Relaxed structures: LaLuAl2O6

Hydrostatic pressure was applied to LaLuAl2O6. The atoms and the lattice relaxed at each pressure.

LaLuAl2O6 (P4/mmm), at 2 GPa, relaxed in PBE (VASP):
{"group": "P4/mmm", "cell": {"a": 5.286, "c": 3.72}, "sites": [["Al", "2f", 0, 0.5, 0], ["La", "1b", 0, 0, 0.5], ["Lu", "1d", 0.5, 0.5, 0.5], ["O", "2e", 0, 0.5, 0.5], ["O", "4j", 0.2566, 0.2566, 0]]}

LaLuAl2O6 (P4/mmm), at 4 GPa, relaxed in PBE (VASP):
{"group": "P4/mmm", "cell": {"a": 5.27, "c": 3.709}, "sites": [["Al", "2f", 0, 0.5, 0], ["La", "1b", 0, 0, 0.5], ["Lu", "1d", 0.5, 0.5, 0.5], ["O", "2e", 0, 0.5, 0.5], ["O", "4j", 0.2566, 0.2566, 0]]}

LaLuAl2O6 (P4/mmm), at 6 GPa, relaxed in PBE (VASP):
{"group": "P4/mmm", "cell": {"a": 5.254, "c": 3.697}, "sites": [["Al", "2f", 0, 0.5, 0], ["La", "1b", 0, 0, 0.5], ["Lu", "1d", 0.5, 0.5, 0.5], ["O", "2e", 0, 0.5, 0.5], ["O", "4j", 0.2567, 0.2567, 0]]}
